Crystal record: Sb4As3Br3 (C2/m)

The starting structure is that of Bi2Te3 (R-3m), with Bi replaced by Sb and Te replaced by equal parts of As and Br in one ordered arrangement.

How was it computed?
The DFT code relaxed the cell in PBE+D3(BJ), with the DFT code's soft PAW datasets, plane waves to 420 eV, Gaussian smearing of 0.1 eV.

Computing times, on virtual CPUs of a shared Intel Xeon (Granite Rapids) server
Method | k-points | One run
PBE+D3(BJ) | 7×4×7 | 2.1 min on 2 CPUs
r2SCAN+D3(BJ) | 7×4×7 | 2.5 min on 1 CPU
One run is the wall time to compute the 10-atom cell from scratch, at fixed geometry with those k-points, plus any analysis of its bands, orbitals and charges, which differs between methods.

The density of states is a broadened average over interpolated bands, and can be 20% or more from the value at the Fermi level itself. The formation energy's elemental references include the Br2 molecule.

Where are the atoms?
The crystal is monoclinic, C2/m (No. 12), with a = 18.870 Å, b = 4.036 Å, c = 7.314 Å, β = 96.0°. Its sites are As 4i (0.1862, 0, 0.413), 2d (0, 1/2, 1/2); Br 2a (0, 0, 0), 4i (0.3177, 0, 0.118); Sb 4i (0.0929, 0, 0.668), 4i (0.6062, 0, 0.243).

What does the calculation predict?
Property | PBE+D3(BJ)
Formation energy (eV/atom) | −0.225
Volume per atom (Å³) | 27.70
Density of states at E_F (states/eV per atom) | 0.15

It has no band gap in PBE+D3(BJ), and the states at the Fermi level are mainly Sb p and As p.